Relaxed structures: ZnNi3O4

In ZnNi3O4, one Ni atom in 12 was replaced by Li, Al or Ga. All runs used one cell of 32 atoms, in which the atoms and the lattice relaxed.

Li substituting for Ni in ZnNi3O4 (R-3m), 1 in 12, spin-polarized, relaxed in PBEsol:
{"group": "C2/m", "cell": {"a": 10.167, "b": 5.875, "c": 10.149, "beta": 109.58}, "sites": [["Li", "2d", 0, 0.5, 0.5], ["Ni", "2a", 0, 0, 0], ["Ni", "4e", 0.25, 0.25, 0], ["Ni", "4f", 0.25, 0.25, 0.5], ["Ni", "4i", 0.2485, 0.5, 0.2498], ["Ni", "8j", 0.0002, 0.2516, 0.7471], ["O", "4i", 0.1219, 0, 0.8778], ["O", "4i", 0.1244, 0.5, 0.3729], ["O", "4i", 0.1246, 0, 0.375], ["O", "4i", 0.1252, 0.5, 0.875], ["O", "8j", 0.1277, 0.2549, 0.1277], ["O", "8j", 0.1322, 0.2369, 0.6309], ["Zn", "2b", 0, 0.5, 0], ["Zn", "2c", 0, 0, 0.5], ["Zn", "4i", 0.2473, 0.5, 0.7468]]}

Al substituting for Ni in ZnNi3O4 (R-3m), 1 in 12, spin-polarized, relaxed in PBEsol:
{"group": "C2/m", "cell": {"a": 10.194, "b": 5.895, "c": 10.179, "beta": 109.58}, "sites": [["Al", "2d", 0, 0.5, 0.5], ["Ni", "2a", 0, 0, 0], ["Ni", "4e", 0.25, 0.25, 0], ["Ni", "4f", 0.25, 0.25, 0.5], ["Ni", "4i", 0.2487, 0, 0.7508], ["Ni", "8j", 0.0002, 0.2499, 0.751], ["O", "4i", 0.1165, 0.5, 0.3843], ["O", "4i", 0.1237, 0, 0.8751], ["O", "4i", 0.1245, 0, 0.3751], ["O", "4i", 0.1255, 0.5, 0.8751], ["O", "8j", 0.1172, 0.2666, 0.6167], ["O", "8j", 0.1256, 0.2518, 0.126], ["Zn", "2b", 0, 0.5, 0], ["Zn", "2c", 0, 0, 0.5], ["Zn", "4i", 0.2473, 0, 0.2474]]}

Ga substituting for Ni in ZnNi3O4 (R-3m), 1 in 12, spin-polarized, relaxed in PBEsol:
{"group": "C2/m", "cell": {"a": 10.218, "b": 5.915, "c": 10.194, "beta": 109.46}, "sites": [["Ga", "2a", 0, 0, 0], ["Ni", "2d", 0, 0.5, 0.5], ["Ni", "4e", 0.25, 0.25, 0], ["Ni", "4f", 0.25, 0.25, 0.5], ["Ni", "4i", 0.2497, 0, 0.7469], ["Ni", "8j", 0.0007, 0.2514, 0.2525], ["O", "4i", 0.1209, 0, 0.8795], ["O", "4i", 0.1245, 0.5, 0.8749], ["O", "4i", 0.1249, 0.5, 0.3758], ["O", "4i", 0.1253, 0, 0.3748], ["O", "8j", 0.1212, 0.2412, 0.121], ["O", "8j", 0.1245, 0.2499, 0.6243], ["Zn", "2b", 0, 0.5, 0], ["Zn", "2c", 0, 0, 0.5], ["Zn", "4i", 0.2466, 0.5, 0.7465]]}
